Triclinic W4O6I5Br3 from first principles

W4O6I5Br3 was built from W2O3I4 (C2/m) by replacing 37.5% of the I by Br in an ordered pattern.

Method
The geometry is from r2SCAN+rVV10 (VASP, 520 eV cutoff).

Computing times, on virtual CPUs of a shared Intel Xeon server
Method | k-points | One run
r2SCAN+rVV10 (VASP) | 3×3×3 | 5.1 min on 12 CPUs
TM (VASP) | 3×3×3 | 7.9 min on 4 CPUs
HSE06 (VASP) | 2×2×2 | 13 min on 16 CPUs
One run is the wall time to compute the 18-atom cell from scratch, at fixed geometry with those k-points, plus any analysis of its bands, orbitals and charges, which differs between methods.

The formation energy's elemental references include the Br2 molecule and the I2 molecule.

Structure
The crystal is triclinic (P1). Its primitive cell in fractional coordinates:
a, b, c = 8.394, 8.401, 9.294 Å; α, β, γ = 116.89°, 118.37°, 52.7°
O 0.2653 0.2664 0.0003
O 0.7345 0.7344 0.0015
O 0.9062 0.3407 0.0018
O 0.0953 0.66 0.0016
O 0.6613 0.0952 0.0053
O 0.3409 0.9054 0.9996
I 0.1036 0.0799 0.2831
I 0.8999 0.9203 0.7225
I 0.4194 0.4303 0.768
I 0.8747 0.4054 0.6583
I 0.1241 0.6002 0.3438
Br 0.5721 0.5593 0.204
Br 0.6064 0.0915 0.3168
Br 0.3933 0.9109 0.688
W 0.0003 0.5005 0.0017
W 0.5009 0.0009 0.0027
W 0.794 0.2072 0.0017
W 0.2076 0.7916 0.9993

Properties
Property | r2SCAN+rVV10
Formation energy (eV/atom) | −1.398
Volume per atom (Å³) | 24.77

It has no band gap in r2SCAN+rVV10. The hybrid PBEsol0 in the program VASP has no result, as it ends with partly filled bands, in which exact exchange at long range can trap a run.

Stability
Its r2SCAN+rVV10 energy of mixing from W2O3I4 and W2O3Br4 in the C2/m structure is −4 meV/atom.